Relaxed structures: Pd2In

Films of Pd2In with (010) faces were cut to different thicknesses. Each has the bulk's composition, and bare surfaces. The in-plane lattice was held at the bulk's, and all atoms relaxed.

Pd2In (Pnma), relaxed in r2SCAN+SOC:
{"group": "Pnma", "cell": {"a": 5.672, "b": 4.221, "c": 8.274}, "sites": [["In", "4c", 0.1764, 0.25, 0.1], ["Pd", "4c", 0.07, 0.25, 0.7697], ["Pd", "4c", 0.1562, 0.25, 0.4279]]}

The (010) surface of Pd2In (Pnma), 4.2 Å film, relaxed in r2SCAN (doubtful: the cells may differ in a second way, such as a distortion that only some of them made, so their differences needn't come from the stated change):
12
Lattice="8.2746 0 0 0 5.6741 0 0 0 15.0894" pbc="T T F"
Pd 3.391 1.418 6.285
Pd 0.746 4.255 6.285
In 0.456 1.418 6.413
In 3.681 4.255 6.413
Pd 6.206 0 6.832
Pd 6.206 2.837 6.832
Pd 2.069 0 8.258
Pd 2.068 2.837 8.258
In 4.594 1.419 8.676
In 7.818 4.256 8.676
Pd 7.528 1.419 8.804
Pd 4.884 4.256 8.804

The (010) surface of Pd2In (Pnma), 4.2 Å film, relaxed in PBEsol (doubtful: the cells may differ in a second way, such as a distortion that only some of them made, so their differences needn't come from the stated change):
12
Lattice="8.2404 0 0 0 5.6312 0 0 0 15.0894" pbc="T T F"
Pd 3.443 1.407 6.314
Pd 0.677 4.222 6.314
In 0.469 1.407 6.384
In 3.651 4.223 6.384
Pd 6.18 0.001 6.856
Pd 6.18 2.816 6.856
Pd 2.06 2.815 8.234
Pd 2.06 5.631 8.234
In 4.589 1.409 8.706
In 7.772 4.224 8.706
Pd 7.563 1.409 8.776
Pd 4.798 4.224 8.776

The (010) surface of Pd2In (Pnma), 4.2 Å film, relaxed in r2SCAN+SOC (doubtful: the cells may differ in a second way, such as a distortion that only some of them made, so their differences needn't come from the stated change):
12
Lattice="8.2745 0 0 0 5.6727 0 0 0 15.0894" pbc="T T F"
Pd 3.395 1.418 6.287
Pd 0.742 4.254 6.287
In 0.458 1.418 6.411
In 3.68 4.254 6.411
Pd 6.206 0 6.834
Pd 6.206 2.837 6.834
Pd 2.069 0 8.256
Pd 2.069 2.836 8.256
In 4.595 1.418 8.678
In 7.817 4.255 8.678
Pd 7.532 1.418 8.803
Pd 4.879 4.255 8.803

The (010) surface of Pd2In (Pnma), 6.3 Å film, relaxed in r2SCAN:
18
Lattice="8.2746 0 0 0 5.6741 0 0 0 17.1787" pbc="T T F"
In 0.712 0.964 6.354
In 3.425 3.801 6.354
Pd 6.319 0.382 6.583
Pd 3.423 0.903 6.594
Pd 6.093 3.219 6.583
Pd 0.714 3.74 6.594
In 5.005 1.815 8.589
Pd 7.764 1.938 8.589
Pd 2.263 2.531 8.589
In 7.407 4.652 8.589
Pd 4.648 4.775 8.589
Pd 1.874 5.368 8.589
Pd 6.319 0.382 10.595
Pd 3.423 0.903 10.584
Pd 6.093 3.219 10.595
Pd 0.714 3.74 10.584
In 0.712 0.964 10.825
In 3.425 3.801 10.825

The (010) surface of Pd2In (Pnma), 6.3 Å film, relaxed in PBEsol:
18
Lattice="8.2404 0 0 0 5.6312 0 0 0 17.1787" pbc="T T F"
In 0.708 0.941 6.374
In 3.413 3.756 6.374
Pd 6.272 0.4 6.597
Pd 3.414 0.884 6.62
Pd 6.089 3.215 6.597
Pd 0.706 3.7 6.62
In 4.979 1.832 8.589
Pd 7.723 1.933 8.589
Pd 2.233 2.485 8.589
In 7.381 4.648 8.589
Pd 4.637 4.749 8.589
Pd 1.887 5.301 8.589
Pd 6.272 0.4 10.582
Pd 3.414 0.884 10.558
Pd 6.089 3.215 10.582
Pd 0.706 3.7 10.558
In 0.708 0.941 10.805
In 3.413 3.756 10.805

The (010) surface of Pd2In (Pnma), 6.3 Å film, relaxed in r2SCAN+SOC:
18
Lattice="8.2745 0 0 0 5.6727 0 0 0 17.1787" pbc="T T F"
In 0.711 0.964 6.355
In 3.426 3.8 6.355
Pd 6.317 0.381 6.584
Pd 3.423 0.904 6.594
Pd 6.095 3.217 6.584
Pd 0.714 3.74 6.594
In 5.004 1.815 8.589
Pd 7.763 1.936 8.589
Pd 2.262 2.53 8.589
In 7.408 4.652 8.589
Pd 4.649 4.773 8.589
Pd 1.875 5.367 8.589
Pd 6.317 0.381 10.595
Pd 3.423 0.904 10.585
Pd 6.095 3.217 10.595
Pd 0.714 3.74 10.585
In 0.711 0.964 10.824
In 3.426 3.8 10.824

The (010) surface of Pd2In (Pnma), 8.4 Å film, relaxed in r2SCAN:
24
Lattice="8.2746 0 0 0 5.6741 0 0 0 19.2681" pbc="T T F"
In 0.69 0.872 6.366
In 3.447 3.709 6.366
Pd 6.276 0.344 6.563
Pd 3.407 0.807 6.582
Pd 6.136 3.181 6.563
Pd 0.73 3.644 6.582
In 4.988 1.809 8.56
Pd 7.726 1.909 8.582
Pd 2.257 2.461 8.594
In 7.423 4.646 8.56
Pd 4.686 4.746 8.582
Pd 1.88 5.298 8.594
Pd 6.394 0.376 10.674
Pd 3.589 0.928 10.686
In 0.851 1.028 10.708
Pd 6.018 3.213 10.674
Pd 0.549 3.765 10.686
In 3.286 3.865 10.708
Pd 7.545 2.03 12.686
Pd 2.139 2.493 12.705
Pd 4.867 4.867 12.686
Pd 1.999 5.33 12.705
In 4.828 1.965 12.902
In 7.584 4.803 12.902

The (010) surface of Pd2In (Pnma), 8.4 Å film, relaxed in PBEsol:
24
Lattice="8.2404 0 0 0 5.6312 0 0 0 19.2681" pbc="T T F"
In 0.692 0.867 6.39
In 3.428 3.683 6.39
Pd 6.243 0.361 6.593
Pd 3.406 0.806 6.614
Pd 6.118 3.177 6.593
Pd 0.714 3.622 6.614
In 4.961 1.82 8.579
Pd 7.682 1.909 8.593
Pd 2.223 2.424 8.594
In 7.4 4.636 8.579
Pd 4.679 4.725 8.593
Pd 1.897 5.239 8.594
Pd 6.344 0.392 10.674
Pd 3.561 0.906 10.675
In 0.841 0.996 10.689
Pd 6.017 3.208 10.674
Pd 0.559 3.722 10.675
In 3.279 3.811 10.689
Pd 7.526 2.009 12.654
Pd 2.122 2.454 12.676
Pd 4.835 4.825 12.654
Pd 1.998 5.27 12.676
In 4.812 1.948 12.878
In 7.549 4.764 12.878

The (010) surface of Pd2In (Pnma), 8.4 Å film, relaxed in r2SCAN+SOC:
24
Lattice="8.2745 0 0 0 5.6727 0 0 0 19.2681" pbc="T T F"
In 0.692 0.876 6.365
In 3.446 3.712 6.365
Pd 6.277 0.348 6.566
Pd 3.407 0.811 6.581
Pd 6.134 3.184 6.566
Pd 0.73 3.648 6.581
In 4.986 1.809 8.561
Pd 7.724 1.908 8.582
Pd 2.255 2.462 8.593
In 7.425 4.645 8.561
Pd 4.687 4.744 8.582
Pd 1.882 5.298 8.593
Pd 6.392 0.374 10.675
Pd 3.587 0.928 10.686
In 0.849 1.027 10.707
Pd 6.019 3.211 10.675
Pd 0.55 3.765 10.686
In 3.288 3.864 10.707
Pd 7.545 2.025 12.687
Pd 2.14 2.488 12.702
Pd 4.867 4.861 12.687
Pd 1.997 5.325 12.702
In 4.829 1.96 12.903
In 7.583 4.797 12.903

The (010) surface of Pd2In (Pnma), 10.4 Å film, relaxed in r2SCAN:
30
Lattice="8.2746 0 0 0 5.6741 0 0 0 21.3574" pbc="T T F"
In 0.696 0.934 6.337
In 3.441 3.771 6.337
Pd 6.296 0.369 6.565
Pd 3.416 0.879 6.558
Pd 6.116 3.206 6.565
Pd 0.721 3.716 6.558
In 4.981 1.833 8.573
Pd 7.724 1.95 8.558
Pd 2.245 2.498 8.562
In 7.431 4.67 8.573
Pd 4.688 4.787 8.558
Pd 1.892 5.335 8.562
Pd 6.376 0.424 10.679
Pd 3.533 0.921 10.679
In 0.828 1.021 10.679
Pd 6.036 3.261 10.679
Pd 0.604 3.758 10.679
In 3.309 3.858 10.679
In 4.981 1.833 12.784
Pd 7.724 1.95 12.799
Pd 2.245 2.498 12.795
In 7.431 4.67 12.784
Pd 4.688 4.787 12.799
Pd 1.892 5.335 12.795
Pd 6.296 0.369 14.792
Pd 3.416 0.879 14.799
Pd 6.116 3.206 14.792
Pd 0.721 3.716 14.799
In 0.696 0.934 15.021
In 3.441 3.771 15.021

The (010) surface of Pd2In (Pnma), 10.4 Å film, relaxed in PBEsol:
30
Lattice="8.2404 0 0 0 5.6312 0 0 0 21.3574" pbc="T T F"
In 0.693 0.917 6.372
In 3.427 3.732 6.372
Pd 6.255 0.382 6.602
Pd 3.407 0.864 6.604
Pd 6.105 3.198 6.602
Pd 0.713 3.679 6.604
In 4.954 1.84 8.596
Pd 7.685 1.944 8.579
Pd 2.219 2.46 8.581
In 7.406 4.655 8.596
Pd 4.675 4.76 8.579
Pd 1.901 5.276 8.581
Pd 6.329 0.44 10.679
Pd 3.51 0.899 10.679
In 0.819 0.995 10.679
Pd 6.032 3.255 10.679
Pd 0.61 3.714 10.679
In 3.301 3.811 10.679
In 4.954 1.84 12.761
Pd 7.685 1.944 12.778
Pd 2.219 2.46 12.776
In 7.406 4.655 12.761
Pd 4.675 4.76 12.778
Pd 1.901 5.276 12.776
Pd 6.255 0.382 14.756
Pd 3.407 0.864 14.753
Pd 6.105 3.198 14.756
Pd 0.713 3.679 14.753
In 0.693 0.917 14.985
In 3.427 3.732 14.985

The (010) surface of Pd2In (Pnma), 10.4 Å film, relaxed in r2SCAN+SOC:
30
Lattice="8.2745 0 0 0 5.6727 0 0 0 21.3574" pbc="T T F"
In 0.696 0.934 6.339
In 3.441 3.77 6.339
Pd 6.295 0.37 6.567
Pd 3.416 0.878 6.559
Pd 6.117 3.206 6.567
Pd 0.721 3.714 6.559
In 4.98 1.833 8.573
Pd 7.723 1.949 8.559
Pd 2.244 2.497 8.564
In 7.432 4.669 8.573
Pd 4.689 4.785 8.559
Pd 1.893 5.333 8.564
Pd 6.375 0.424 10.679
Pd 3.533 0.921 10.679
In 0.828 1.022 10.679
Pd 6.037 3.26 10.679
Pd 0.604 3.757 10.679
In 3.309 3.858 10.679
In 4.98 1.833 12.784
Pd 7.723 1.949 12.798
Pd 2.244 2.497 12.794
In 7.432 4.669 12.784
Pd 4.689 4.785 12.798
Pd 1.893 5.333 12.794
Pd 6.295 0.37 14.791
Pd 3.416 0.878 14.798
Pd 6.117 3.206 14.791
Pd 0.721 3.714 14.798
In 0.696 0.934 15.018
In 3.441 3.77 15.018
